Crystal record: Nb2Se8ICl (P1)

Nb2Se8ICl was built from TaTe4I (P-1) by replacing 50% of the I by Cl in an ordered pattern, then replacing Te by Se, then replacing Ta by Nb.

Method
r2SCAN+D3(BJ): meta-GGA DFT (VASP), gave the structure
rev-vdW-DF2: plane-wave DFT (VASP), relaxed for itself

Computing times, on virtual CPUs of a shared Intel Xeon server
Method | k-points | One run
r2SCAN+D3(BJ) (VASP) | 5×5×5 | not given
r2SCAN+D3(BJ) (GPAW) | 5×5×5 | 4.9 min on 8 CPUs
rev-vdW-DF2 (VASP) | 5×5×5 | not given
MGGAC (VASP) | 5×5×5 | not given
One run is the wall time to compute the 12-atom cell from scratch, at fixed geometry with those k-points, plus any analysis of its bands, orbitals and charges, which differs between methods.

Spin-orbit coupling is left out of the properties listed below, though the crystal holds I. The formation energy's elemental references include the I2 molecule.

Structure
data_Nb2Se8ICl
_symmetry_space_group_name_H-M 'P1'
_symmetry_Int_Tables_number 1
_cell_length_a 6.591
_cell_length_b 7.148
_cell_length_c 7.462
_cell_angle_alpha 109.43
_cell_angle_beta 103.29
_cell_angle_gamma 102.23
loop_
_atom_site_label
_atom_site_fract_x
_atom_site_fract_y
_atom_site_fract_z
Se1 0.0316 0.8838 0.7212
Se2 0.9757 0.1315 0.2944
Se3 0.1159 0.3265 0.6572
Se4 0.8877 0.6743 0.3539
Se5 0.3876 0.8636 0.1842
Se6 0.6102 0.1267 0.8143
Se7 0.4649 0.7541 0.5884
Se8 0.5266 0.2315 0.3958
Cl1 0.2489 0.4256 0.0612
I1 0.7494 0.5851 0.926
Nb1 0.2501 0.9993 0.5006
Nb2 0.7514 0.9979 0.5028

Properties
Band gap (eV): r2SCAN+D3(BJ) gives 0.00, rev-vdW-DF2 gives 0.18
Formation energy (eV/atom): r2SCAN+D3(BJ) gives −0.619, rev-vdW-DF2 gives −0.577
Volume per atom (Å³): r2SCAN+D3(BJ) gives 25.53, rev-vdW-DF2 gives 25.43

It has no band gap in r2SCAN+D3(BJ).